Computed properties of KZrAsO5 (C2/c)

KZrAsO5 was derived from AgZrPO5 (C2/c) by replacing Ag by K, then replacing P by As.

How was it computed?
The DFT code relaxed the cell in r2SCAN, with the DFT code's soft PAW datasets, plane waves to 500 eV, Gaussian smearing of 0.02 eV. That geometry also served for the hybrid HSE06. A copy was also relaxed with PBEsol.

Computing times, on virtual CPUs of a shared AMD EPYC server
Method | k-points | One run
r2SCAN | 5×5×4 | 76 s on 1 CPU
PBEsol | 5×5×4 | 44 s on 1 CPU
r2SCAN+D3(BJ)-ATM | 5×5×4 | 63 s on 2 CPUs
HSE06 | 3×3×2 | 56 s on 1 CPU
DD-RSH-CAM | 3×3×2 | 85 s on 1 CPU
One run is the wall time to compute the 16-atom cell from scratch, at fixed geometry with those k-points, plus any analysis of its bands, orbitals and charges, which differs between methods. One run of DD-RSH-CAM leaves out the run for its permittivity.

Where are the atoms?
data_KZrAsO5
_symmetry_space_group_name_H-M 'C2/c'
_symmetry_Int_Tables_number 15
_cell_length_a 7.173
_cell_length_b 9.436
_cell_length_c 7.625
_cell_angle_alpha 90
_cell_angle_beta 115.28
_cell_angle_gamma 90
loop_
_atom_site_label
_atom_site_fract_x
_atom_site_fract_y
_atom_site_fract_z
O1 0 0.0627 0.75
O2 0.0882 0.2115 0.1188
O3 0.312 0.0786 0.5975
As1 0 0.3138 0.25
Zr1 0 0 0
K1 0 0.6696 0.25

What does the calculation predict?
Property | r2SCAN | HSE06 | PBEsol
Band gap (eV) | 3.77 | 4.97 | 3.03
Formation energy (eV/atom) | −2.459 | n/a | −2.300
Volume per atom (Å³) | 14.58 | n/a | 14.52
Mean static permittivity | 17.4 | n/a | 21.4
Harmonic-mean electron mass (m_e) | 0.620 | n/a | 0.579
Long-wavelength refractive index | 1.84 | n/a | 1.91

In r2SCAN the gap is direct; the valence edge is mainly O p. The hybrid DD-RSH-CAM in a DFT program disagrees on the band gap, giving 7.02 eV.

What is known of its stability?
At 0 K, r2SCAN finds no imaginary vibration at the zone centre, though PBEsol finds almost no stiffness against one strain.